Crystal record: Ca2AgIn (Pmma)

The starting structure is a calculated one from the Alexandria database (agm005609299).

Method
PBEsol: plane-wave DFT (our DFT code), gave the structure
HSE06: hybrid DFT (our DFT code), at the PBEsol geometry
SevenNet-0: machine-learned potential, relaxed for itself

Computing times, on virtual CPUs of a shared AMD EPYC server
Method | k-points | One run
PBEsol (our DFT code) | 7×9×3 | 42 s on 1 CPU
r2SCAN (GPAW) | 7×9×3 | not given
MS1 (VASP) | 7×9×3 | not given
HSE06 (our DFT code) | 7×9×3 | 66 s on 6 CPUs
SevenNet-0 | n/a | under 1 s on 1 CPU
One run is the wall time to compute the 8-atom cell from scratch, at fixed geometry with those k-points, plus any analysis of its bands, orbitals and charges, which differs between methods.

PBEsol: This metal's shear constants change too much with the k-mesh or smearing to give. HSE06 tends to make a metal's bands too wide and its moments too large, so a GGA is often nearer to measurement. The density of states is a broadened average over interpolated bands, and can be 20% or more from the value at the Fermi level itself.

Structure
The crystal is orthorhombic (Pmma). Its primitive cell in extended XYZ format, in Å:
8
Lattice="5.2344 0 0 0 3.7292 0 0 0 10.5399" pbc="T T T"
Ca 3.926 0 1.282
Ca 1.309 0 9.257
Ca 3.926 0 6.758
Ca 1.309 0 3.781
Ag 3.926 1.865 9.294
Ag 1.309 1.865 1.246
In 3.926 1.865 4.076
In 1.309 1.865 6.464

Stability
At 0 K, PBEsol finds no imaginary vibration at the zone centre.

Properties
Property | PBEsol | HSE06 | SevenNet-0
Formation energy (eV/atom) | −0.397 | n/a | −0.419
Volume per atom (Å³) | 25.72 | n/a | 27.37
Bulk modulus (GPa) | 40 | n/a | 37
Density of states at E_F (states/eV per atom) | 0.61 | 0.51 | n/a
Highest phonon at Γ (cm⁻¹) | 200 | n/a | 149

It has no band gap in PBEsol. It has none in HSE06 either. With 9×12×5 k-points in place of 7×9×3, PBEsol gives a density of states at E_F of 0.55 states/eV per atom.